Relaxed structures: CaPdSn2

In CaPdSn2, a fraction x of the Sn atoms was replaced by Ge. Every composition used one cell of 8 atoms with 4 of these sites, and the atoms and the lattice relaxed.

Ca2Pd2Sn3Ge (Cm), relaxed in PBEsol (GPAW):
{"group": "Cm", "cell": {"a": 10.898, "b": 4.379, "c": 7.258, "beta": 91.73}, "sites": [["Ca", "2a", 0.073, 0, 0.7497], ["Ca", "2a", 0.4252, 0.5, 0.2299], ["Ge", "2a", 0.3545, 0, 0.9552], ["Pd", "2a", 0.2063, 0, 0.2435], ["Pd", "2a", 0.3012, 0.5, 0.7693], ["Sn", "2a", 0.1311, 0.5, 0.0435], ["Sn", "2a", 0.1458, 0.5, 0.456], ["Sn", "2a", 0.3628, 0, 0.5529]]}

CaPdSnGe (Cmc21), relaxed in PBEsol (GPAW):
{"group": "Cmc2_1", "cell": {"a": 4.365, "b": 10.803, "c": 7.019}, "sites": [["Ca", "4a", 0, 0.0794, 0.7306], ["Ge", "4a", 0, 0.3502, 0.9563], ["Pd", "4a", 0, 0.1987, 0.2626], ["Sn", "4a", 0, 0.3723, 0.5504]]}

Ca2Pd2SnGe3 (Cm), relaxed in PBEsol (GPAW):
{"group": "Cm", "cell": {"a": 10.632, "b": 4.336, "c": 6.846, "beta": 91.2}, "sites": [["Ca", "2a", 0.0805, 0, 0.7528], ["Ca", "2a", 0.4217, 0.5, 0.2309], ["Ge", "2a", 0.13, 0.5, 0.0533], ["Ge", "2a", 0.1445, 0.5, 0.4486], ["Ge", "2a", 0.3624, 0, 0.9561], ["Pd", "2a", 0.1959, 0, 0.2411], ["Pd", "2a", 0.2977, 0.5, 0.7693], ["Sn", "2a", 0.3673, 0, 0.5479]]}

CaPdGe2 (Cmcm), relaxed in PBEsol (GPAW):
{"group": "Cmcm", "cell": {"a": 4.321, "b": 10.471, "c": 6.623}, "sites": [["Ca", "4c", 0, 0.0823, 0.75], ["Ge", "8f", 0, 0.3663, 0.5508], ["Pd", "4c", 0, 0.1973, 0.25]]}
